Relaxed structures: MnFe2

Biaxial strain was applied to MnFe2 in the (100) plane. Positive strain is tensile. Indices refer to the conventional cell of the ordered crystal (Cmcm). On the hexagonal axes of the simpler crystal in which Mn and Fe aren't told apart, (100) is of the type {11-20}. The atoms and the rest of the lattice relaxed, so that the only stress is the imposed one.

MnFe2 (Cmcm), relaxed in r2SCAN:
{"group": "Cmcm", "cell": {"a": 2.445, "b": 12.704, "c": 3.87}, "sites": [["Fe", "4c", 0, 0.2219, 0.25], ["Fe", "4c", 0, 0.4436, 0.75], ["Mn", "4c", 0, 0.1115, 0.75]]}

MnFe2 (Cmcm), -2.4% biaxial strain in the (100) plane, relaxed in r2SCAN:
{"group": "Cmcm", "cell": {"a": 2.491, "b": 12.399, "c": 3.778}, "sites": [["Fe", "4c", 0, 0.2232, 0.25], ["Fe", "4c", 0, 0.4426, 0.75], ["Mn", "4c", 0, 0.1103, 0.75]]}

MnFe2 (Cmcm), -2.4% biaxial strain in the (100) plane, relaxed in PBEsol:
{"group": "Cmcm", "cell": {"a": 2.483, "b": 12.372, "c": 3.772}, "sites": [["Fe", "4c", 0, 0.2231, 0.25], ["Fe", "4c", 0, 0.4428, 0.75], ["Mn", "4c", 0, 0.1104, 0.75]]}

MnFe2 (Cmcm), -2.4% biaxial strain in the (100) plane, relaxed in HSE06:
{"group": "Cmcm", "cell": {"a": 2.473, "b": 12.328, "c": 3.728}, "sites": [["Fe", "4c", 0, 0.2229, 0.25], ["Fe", "4c", 0, 0.4424, 0.75], ["Mn", "4c", 0, 0.1107, 0.75]]}

MnFe2 (Cmcm), -1.2% biaxial strain in the (100) plane, relaxed in r2SCAN:
{"group": "Cmcm", "cell": {"a": 2.467, "b": 12.551, "c": 3.824}, "sites": [["Fe", "4c", 0, 0.2226, 0.25], ["Fe", "4c", 0, 0.4431, 0.75], ["Mn", "4c", 0, 0.1109, 0.75]]}

MnFe2 (Cmcm), -1.2% biaxial strain in the (100) plane, relaxed in PBEsol:
{"group": "Cmcm", "cell": {"a": 2.46, "b": 12.524, "c": 3.818}, "sites": [["Fe", "4c", 0, 0.2225, 0.25], ["Fe", "4c", 0, 0.4433, 0.75], ["Mn", "4c", 0, 0.111, 0.75]]}

MnFe2 (Cmcm), -1.2% biaxial strain in the (100) plane, relaxed in HSE06:
{"group": "Cmcm", "cell": {"a": 2.444, "b": 12.479, "c": 3.774}, "sites": [["Fe", "4c", 0, 0.2214, 0.25], ["Fe", "4c", 0, 0.443, 0.75], ["Mn", "4c", 0, 0.1116, 0.75]]}

MnFe2 (Cmcm), +1.2% biaxial strain in the (100) plane, relaxed in r2SCAN:
{"group": "Cmcm", "cell": {"a": 2.425, "b": 12.856, "c": 3.917}, "sites": [["Fe", "4c", 0, 0.2214, 0.25], ["Fe", "4c", 0, 0.444, 0.75], ["Mn", "4c", 0, 0.112, 0.75]]}

MnFe2 (Cmcm), +1.2% biaxial strain in the (100) plane, relaxed in PBEsol:
{"group": "Cmcm", "cell": {"a": 2.42, "b": 12.828, "c": 3.911}, "sites": [["Fe", "4c", 0, 0.2215, 0.25], ["Fe", "4c", 0, 0.4441, 0.75], ["Mn", "4c", 0, 0.112, 0.75]]}

MnFe2 (Cmcm), +1.2% biaxial strain in the (100) plane, relaxed in HSE06:
{"group": "Cmcm", "cell": {"a": 2.405, "b": 12.782, "c": 3.866}, "sites": [["Fe", "4c", 0, 0.2198, 0.25], ["Fe", "4c", 0, 0.4434, 0.75], ["Mn", "4c", 0, 0.1126, 0.75]]}

MnFe2 (Cmcm), +2.4% biaxial strain in the (100) plane, relaxed in r2SCAN:
{"group": "Cmcm", "cell": {"a": 2.408, "b": 13.008, "c": 3.964}, "sites": [["Fe", "4c", 0, 0.2208, 0.25], ["Fe", "4c", 0, 0.4444, 0.75], ["Mn", "4c", 0, 0.1125, 0.75]]}

MnFe2 (Cmcm), +2.4% biaxial strain in the (100) plane, relaxed in PBEsol:
{"group": "Cmcm", "cell": {"a": 2.404, "b": 12.98, "c": 3.958}, "sites": [["Fe", "4c", 0, 0.2211, 0.25], ["Fe", "4c", 0, 0.4444, 0.75], ["Mn", "4c", 0, 0.1124, 0.75]]}

MnFe2 (Cmcm), +2.4% biaxial strain in the (100) plane, relaxed in HSE06:
{"group": "Cmcm", "cell": {"a": 2.385, "b": 12.934, "c": 3.912}, "sites": [["Fe", "4c", 0, 0.2192, 0.25], ["Fe", "4c", 0, 0.4435, 0.75], ["Mn", "4c", 0, 0.1132, 0.75]]}

MnFe2 (Cmcm), +2.4% biaxial strain in the (100) plane, other dimensions held, relaxed in r2SCAN:
{"group": "Cmcm", "cell": {"a": 2.445, "b": 13.008, "c": 3.964}, "sites": [["Fe", "4c", 0, 0.2213, 0.25], ["Fe", "4c", 0, 0.444, 0.75], ["Mn", "4c", 0, 0.1121, 0.75]]}

MnFe2 (Cmcm), +2.4% biaxial strain in the (100) plane, other dimensions held, relaxed in PBEsol:
{"group": "Cmcm", "cell": {"a": 2.439, "b": 12.98, "c": 3.958}, "sites": [["Fe", "4c", 0, 0.2214, 0.25], ["Fe", "4c", 0, 0.4441, 0.75], ["Mn", "4c", 0, 0.1121, 0.75]]}

MnFe2 (Cmcm), +2.4% biaxial strain in the (100) plane, other dimensions held, relaxed in HSE06:
{"group": "Cmcm", "cell": {"a": 2.422, "b": 12.934, "c": 3.912}, "sites": [["Fe", "4c", 0, 0.2194, 0.25], ["Fe", "4c", 0, 0.4433, 0.75], ["Mn", "4c", 0, 0.1128, 0.75]]}
